Orthorhombic Ca2Tl3VO6 from first principles

The starting structure is that of Na3Ca2BiO6 (Fddd), with Bi replaced by V, and Na replaced by Tl.

VASP relaxed the atoms and the lattice in PBE+U, with PBE PAW potentials (O, Ca_pv, V_pv, Tl_d), a 520 eV cutoff, Gaussian smearing of 0.05 eV, U = 3.25 eV on V d and 4×4×4 k-points along the computed cell's own vectors. r2SCAN was run once at that geometry, with no U, from the same starting spins. The spins are collinear and spin–orbit coupling is left out, so no moment has an orbital part. An atom's moment is the part within a sphere round it, so the atoms' moments needn't add up to the cell's.

Computing times, on virtual CPUs of a shared Intel Xeon server
Method | k-points | Work | Runs | Total CPU time
PBE+U (VASP) | 4×4×4 | 1 cell of 24 atoms, relaxed | 3 | 2.9 h
r2SCAN (VASP) | 4×4×4 | 1 cell of 24 atoms, fixed geometry | 1 | 2 h
A total includes any relaxation, mostly from another method's geometry, and further runs for band edges, spin states, other properties or references, whose cells and meshes can differ.

A machine-learned potential finds that the relaxed structure, once disturbed, distorts and gains about 38 meV per atom or more. The PBE+U formation energy is against the pure elements, each relaxed by the same method but with no U on V. It includes the fitted corrections of Wang et al. (2021) that the Materials Project uses: −0.687 eV for each O and −1.700 eV for each V. In a test on known compounds, such values lay typically 0.05 eV per atom from measured enthalpies, and over 0.18 in one case of ten. It doesn't show whether the crystal is stable against other compounds.

Net spin moment of the 24-atom cell: PBE+U gives 0.00 μB, r2SCAN gives 0.00 μB
Formation energy: PBE+U gives −2.080 eV/atom
Volume: PBE+U gives 15.58 Å³ per atom

In PBE+U the state given has no atom with a moment of 0.1 μB or more, and a gap at the computed k-points. Its spins started with sizes of 3 μB on V. The crystal was first relaxed from a start with parallel spins, and one other pattern of signs was then tried at that geometry. That ended with much the same moments as the first. An order that wasn't tried may lie lower. The relaxation kept the symmetry of the atoms and their starting spins. Any distortions of under 0.02 Å were then averaged out.

The crystal is orthorhombic, Fddd (No. 70, origin choice 1), with a = 7.522 Å, b = 9.849 Å, c = 20.184 Å. These and the sites are of the conventional cell, and the computed one has 24 atoms.

Element | Site | Position | Spin moment in PBE+U (μB) | Spin moment in r2SCAN (μB)
O | 32h | 0.1734, 0.0208, 0.0673 | 0.00 | 0.00
O | 16f | 0, 0.2121, 0 | 0.00 | 0.00
Ca | 16g | 0, 0, 0.1657 | 0.00 | 0.00
V | 8a | 0, 0, 0 | 0.00 | 0.00
Tl | 16g | 0, 0, 0.3338 | 0.00 | 0.00
Tl | 8b | 0, 0, 1/2 | 0.00 | 0.00